Ti2WSi2 (P4/mbm)

The starting structure is a calculated one from the Alexandria database (agm003018985).

Structure relaxed by r2SCAN in our DFT code. Relaxed separately: the hybrid HSE06 (our DFT code) and PBEsol (our DFT code).

Computing times, on virtual CPUs of a shared AMD EPYC server
Method | k-points | One run
r2SCAN (our DFT code) | 5×5×9 | 32 s on 1 CPU
PBEsol (our DFT code) | 5×5×9 | 19 s on 1 CPU
MS-PBEl (VASP) | 5×5×9 | not given
revTPSS (VASP) | 5×5×9 | not given
HSE06 (our DFT code) | 5×5×9 | 56 s on 4 CPUs
PBEsol+DMFT (w2dynamics) | 10×6×6 | not given
One run is the wall time to compute the 10-atom cell from scratch, at fixed geometry with those k-points, plus any analysis of its bands, orbitals and charges, which differs between methods. DMFT's k-points and times are for primitive cells, which can have fewer atoms, and one run covers its bands and all the iterations of its loop.

The resistivity is only the part that phonons cause in a perfect, ordered crystal, by the Boltzmann equation with harmonic phonons and no thermal expansion. In tests, half of 74 compounds measured 1.1 to 2 times r2SCAN's value, or 1.2 to 2.1 times PBEsol's, in part from their defects. A quarter measured more, carbides often several times as much, and a few about a third less than was computed. Spin-orbit coupling is left out, and can matter with W: in tests with Ta, W, Re, Ir and Pt, leaving it out put the resistivity 4 to 36% low. The mean over directions is the inverse of the mean conductivity, and is near a polycrystal's value. HSE06 tends to make a metal's bands too wide and its moments too large, so a GGA is often nearer to measurement.

Property | Method and value
Formation energy (eV/atom) | r2SCAN gives −0.706, HSE06 gives −0.741, PBEsol gives −0.742
Volume per atom (Å³) | r2SCAN gives 14.66, HSE06 gives 14.53, PBEsol gives 14.42
Resistivity from phonons at 300 K (mean over directions), in μΩ cm | r2SCAN gives 31.6, PBEsol gives 31.2
Bulk modulus (GPa) | HSE06 gives 200, PBEsol gives 193

It has no band gap in r2SCAN, and the states at the Fermi level are mainly Ti d and W d. It has none in HSE06 either. Dynamical mean-field theory (PBEsol+DMFT in w2dynamics; U = 3.7 eV and J = 0.57 eV on Ti d) describes the paramagnet at 600 K. Such results depend on U and J. The paramagnet is a Fermi liquid. It has a mass enhancement of 1.1 and no large unscreened d moment.

At 0 K, r2SCAN finds no imaginary vibration in a supercell of 160 atoms.

The crystal is tetragonal (P4/mbm). Its primitive cell in POSCAR format:
Ti2WSi2
1.0
6.5111 0 0
0 6.5111 0
0 0 3.4589
Si Ti W
4 4 2
Direct
0.3716 0.8716 0.5
0.6284 0.1284 0.5
0.1284 0.3716 0.5
0.8716 0.6284 0.5
0.1723 0.6723 0
0.8277 0.3277 0
0.3277 0.1723 0
0.6723 0.8277 0
0 0 0.5
0.5 0.5 0.5